Relaxed structures: KLiH2S2

Hydrostatic pressure was applied to KLiH2S2. The atoms and the lattice relaxed at each pressure.

KLiH2S2 (P-4m2), unstable to distortion according to a learned potential, relaxed in PBEsol (VASP):
{"group": "P-4m2", "cell": {"a": 5.528, "c": 3.807}, "sites": [["H", "2g", 0, 0.5, 0.62], ["K", "1b", 0.5, 0.5, 0], ["Li", "1a", 0, 0, 0], ["S", "2g", 0, 0.5, 0.2636]]}

KLiH2S2 (P-4m2), at 4 GPa, relaxed in PBEsol (VASP):
{"group": "P-4m2", "cell": {"a": 5.224, "c": 3.49}, "sites": [["H", "2g", 0, 0.5, 0.7219], ["K", "1b", 0.5, 0.5, 0], ["Li", "1a", 0, 0, 0], ["S", "2g", 0, 0.5, 0.333]]}

KLiH2S2 (P-4m2), at 8 GPa, relaxed in PBEsol (VASP):
{"group": "P-4m2", "cell": {"a": 5.051, "c": 3.377}, "sites": [["H", "2g", 0, 0.5, 0.764], ["K", "1b", 0.5, 0.5, 0], ["Li", "1a", 0, 0, 0], ["S", "2g", 0, 0.5, 0.3621]]}

KLiH2S2 (P-4m2), at 12 GPa, relaxed in PBEsol (VASP):
{"group": "P-4m2", "cell": {"a": 4.925, "c": 3.306}, "sites": [["H", "2g", 0, 0.5, 0.7901], ["K", "1b", 0.5, 0.5, 0], ["Li", "1a", 0, 0, 0], ["S", "2g", 0, 0.5, 0.38]]}

KLiH2S2 (P-4m2), at 16 GPa, relaxed in PBEsol (VASP):
{"group": "P-4m2", "cell": {"a": 4.827, "c": 3.255}, "sites": [["H", "2g", 0, 0.5, 0.8091], ["K", "1b", 0.5, 0.5, 0], ["Li", "1a", 0, 0, 0], ["S", "2g", 0, 0.5, 0.3927]]}
